Tetragonal TaW2Mo5 from first principles

TaW2Mo5 was built from NbW2Mo5 (I4/mmm) by replacing Nb by Ta, then rearranging the Ta and W atoms into a pattern of space group P4/mmm.

We optimised the atoms and lattice with plane-wave r2SCAN in our DFT code, keeping the symmetry. We then ran the hybrid HSE06 (our DFT code) on the result. For comparison we relaxed it with PBEsol (Quantum ESPRESSO) and the machine-learned potential PET-OMat-S.

Computing times, on virtual CPUs of a shared AMD EPYC server
Method | k-points | One run
r2SCAN (our DFT code) | 5×5×5 | 70 s on 1 CPU
r2SCAN (GPAW) | 5×5×5 | not given
PBEsol (Quantum ESPRESSO) | 5×5×5 | not given
TPSS (VASP) | 5×5×5 | not given
MS1 (VASP) | 5×5×5 | not given
HSE06 (our DFT code) | 5×5×5 | 49 s on 8 CPUs
PET-OMat-S | n/a | under 1 s on 1 CPU
PBEsol+DMFT (w2dynamics) | 6×6×6 | not given
One run is the wall time to compute the 16-atom cell from scratch, at fixed geometry with those k-points, plus any analysis of its bands, orbitals and charges, which differs between methods. DMFT's k-points and times are for primitive cells, which can have fewer atoms, and one run covers its bands and all the iterations of its loop.

HSE06 tends to make a metal's bands too wide and its moments too large, so a GGA is often nearer to measurement. The density of states is a broadened average over interpolated bands, and can be 20% or more from the value at the Fermi level itself.

The crystal is tetragonal (P4/mmm). Its primitive cell in POSCAR format:
TaW2Mo5
1.0
0 0 6.3382
-6.3382 0 0
0 -6.3438 0
Ta W Mo
2 4 10
Direct
0 0 0
0.5 0.5 0
0.5 0.5 0.5
0 0 0.5
0 0.5 0
0.5 0 0.5
0.5 0 0
0 0.5 0.5
0.2499 0.7499 0.7475
0.7501 0.2501 0.2525
0.2499 0.2501 0.7475
0.7501 0.7499 0.2525
0.7501 0.7499 0.7475
0.2499 0.2501 0.2525
0.2499 0.7499 0.2525
0.7501 0.2501 0.7475

At 0 K, PET-OMat-S finds no imaginary vibration at the zone centre.

Method | Formation energy (eV/atom) | Volume per atom (Å³) | Bulk modulus (GPa) | Density of states within 0.4 eV of E_F (states/eV per atom)
r2SCAN | −0.079 | 15.93 | n/a | 0.45
HSE06 | n/a | n/a | n/a | 0.37
PBEsol | −0.079 | 15.60 | n/a | 0.48
PET-OMat-S | −0.075 | 16.14 | 255 | n/a

It has no band gap in r2SCAN, and the states at the Fermi level are mainly Mo d. It has none in HSE06 either. Dynamical mean-field theory (PBEsol+DMFT in w2dynamics; U = 3.2 eV and J = 0.53 eV on Mo d) describes the paramagnet at 600 K. Such results depend on U and J. The paramagnet is a Fermi liquid. It has a mass enhancement of 1.1 and no large unscreened d moment.